Orthorhombic TiNb2VN4 from first principles

TiNb2VN4 was modelled from TiNb2MoN4 (Pmm2; itself made from NbN by substitution) by replacing Mo by V.

Method
r2SCAN: meta-GGA DFT (our DFT code), gave the structure
HSE06: hybrid DFT (our DFT code), relaxed for itself

Computing times, on virtual CPUs of a shared AMD EPYC server
Method | k-points | One run
r2SCAN (our DFT code) | 13×7×8 | 95 s on 1 CPU
mBEEF (VASP) | 13×7×8 | not given
r2SCAN+SOC (our DFT code) | 13×7×8 | 2.6 min on 2 CPUs
HSE06 (our DFT code) | 11×6×7 | 1.9 min on 4 CPUs
HISS (our DFT code) | 11×6×7 | 3.1 min on 4 CPUs
One run is the wall time to compute the 8-atom cell from scratch, at fixed geometry with those k-points, plus any analysis of its bands, orbitals and charges, which differs between methods.

The resistivity is only the part that phonons cause in a perfect, ordered crystal, by the Boltzmann equation with harmonic phonons and no thermal expansion. In tests, half of 74 compounds measured 1.1 to 2 times r2SCAN's value, or 1.2 to 2.1 times PBEsol's, in part from their defects. A quarter measured more, carbides often several times as much, and a few about a third less than was computed. The mean over directions is the inverse of the mean conductivity, and is near a polycrystal's value. HSE06 tends to make a metal's bands too wide and its moments too large, so a GGA is often nearer to measurement.

Structure
The crystal is orthorhombic (Pmm2). Its primitive cell in JSON:
{"lattice_angstrom": [[2.9183, 0.0, 0.0], [0.0, 5.3434, 0.0], [0.0, 0.0, 5.0576]], "species": ["N", "N", "N", "N", "Ti", "Nb", "Nb", "V"], "fractional": [[0.0, 0.2422, 0.0022], [0.0, 0.7578, 0.0022], [0.5, 0.2406, 0.4972], [0.5, 0.7594, 0.4972], [0.5, 0.0, 0.8323], [0.5, 0.5, 0.1675], [0.0, 0.5, 0.6658], [0.0, 0.0, 0.3357]]}

Stability
At 0 K, r2SCAN finds no imaginary vibration in a supercell of 128 atoms.

Properties
Formation energy (eV/atom): r2SCAN gives −1.400, HSE06 gives −1.335
Volume per atom (Å³): r2SCAN gives 9.86, HSE06 gives 9.67
Resistivity from phonons at 300 K (mean over directions), in μΩ cm: r2SCAN gives 38.9

It has no band gap in r2SCAN, and the states at the Fermi level are mainly V d and Nb d. It has none in HSE06 or HISS either. PBEsol in our DFT code disagrees on the resistivity from phonons at 300 K (mean over directions), giving 26.7 μΩ cm.